Sr2MgBiO6 (Fm-3m)

This crystal was derived from Sr2MgIrO6 (Fm-3m) by replacing Ir by Re, then replacing Re by Bi.

Method
PBE: plane-wave DFT, gave the structure
MACE-MPA-0: machine-learned potential, relaxed for itself
r2SCAN: meta-GGA DFT, relaxed for itself

Computing times, on virtual CPUs of a shared Intel Xeon (Granite Rapids) server
Method | k-points | One run
PBE | 6×6×6 | 5.6 s on 1 CPU
r2SCAN | 6×6×6 | 19 s on 1 CPU
MACE-MPA-0 | n/a | under 1 s on 1 CPU
One run is the wall time to compute the 10-atom cell from scratch, at fixed geometry with those k-points, plus any analysis of its bands, orbitals and charges, which differs between methods.

A machine-learned potential finds that this structure, once disturbed, distorts and gains at least 39 meV per atom. The density of states is a broadened average over interpolated bands, and can be 20% or more from the value at the Fermi level itself.

Structure
The crystal is cubic (Fm-3m). Its primitive cell in JSON:
{"lattice_angstrom": [[2.9204, 2.9204, 4.1301], [2.9204, -2.9204, 4.1301], [5.8408, 0.0, 0.0]], "species": ["O", "O", "O", "O", "O", "O", "Mg", "Sr", "Sr", "Bi"], "fractional": [[0.7525, 0.7525, 0.2475], [0.2475, 0.7525, 0.2475], [0.7525, 0.2475, 0.7525], [0.2475, 0.7525, 0.7525], [0.2475, 0.2475, 0.7525], [0.7525, 0.2475, 0.2475], [0.0, 0.0, 0.0], [0.75, 0.75, 0.75], [0.25, 0.25, 0.25], [0.5, 0.5, 0.5]]}

Properties
Formation energy (eV/atom): PBE gives −1.923, r2SCAN gives −2.140
Volume per atom (Å³): PBE gives 14.09, MACE-MPA-0 gives 14.37, r2SCAN gives 13.60
Bulk modulus (GPa): PBE gives 104, MACE-MPA-0 gives 99, r2SCAN gives 119
Density of states at E_F (states/eV per atom): PBE gives 0.60, r2SCAN gives 0.61

It has no band gap in PBE, and the states at the Fermi level are mainly O p.

Stability
At 0 K, PBE finds it unstable, with imaginary vibration at the zone centre (down to 134i cm⁻¹).